Trigonal HfTaAlC from first principles

The starting structure is that of TiNbAlC (P-3m1), with Nb replaced by Ta and Ti replaced by Hf.

PBE: plane-wave DFT (VASP), gave the structure
PET-MAD-S 1.6: machine-learned potential, relaxed for itself

Computing times, on virtual CPUs of a shared server
Method | k-points | One run
PBE (VASP) | 14×14×3 | 3.9 min on 1 CPU
SCAN (VASP) | 14×14×3 | 7.5 min on 2 CPUs
PET-MAD-S 1.6 | n/a | under 1 s on 1 CPU
One run is the wall time to compute the 8-atom cell from scratch, at fixed geometry with those k-points, plus any analysis of its bands, orbitals and charges, which differs between methods.

The density of states is a broadened average over interpolated bands, and can be 20% or more from the value at the Fermi level itself. The formation energy's elemental references include diamond-cubic C.

The crystal is trigonal (P-3m1). Its primitive cell in POSCAR format:
HfTaAlC
1.0
0 2.7592 1.593
0 -2.7592 1.593
14.1469 0 0
C Al Hf Ta
2 2 2 2
Direct
0 0 0.5
0 0 0
0.6667 0.3333 0.7428
0.3333 0.6667 0.2572
0.3333 0.6667 0.9096
0.6667 0.3333 0.0904
0.6667 0.3333 0.4145
0.3333 0.6667 0.5855

Property | Method and value
Formation energy (eV/atom) | PBE gives −0.638, PET-MAD-S 1.6 gives −0.692
Volume per atom (Å³) | PBE gives 15.55, PET-MAD-S 1.6 gives 15.28
Bulk modulus (GPa) | PET-MAD-S 1.6 gives 151
Density of states at E_F (states/eV per atom) | PBE gives 0.31

It has no band gap in PBE, and the states at the Fermi level are mainly Ta d and Hf d.

At 0 K, PET-MAD-S 1.6 finds no imaginary vibration in a supercell of 32 atoms.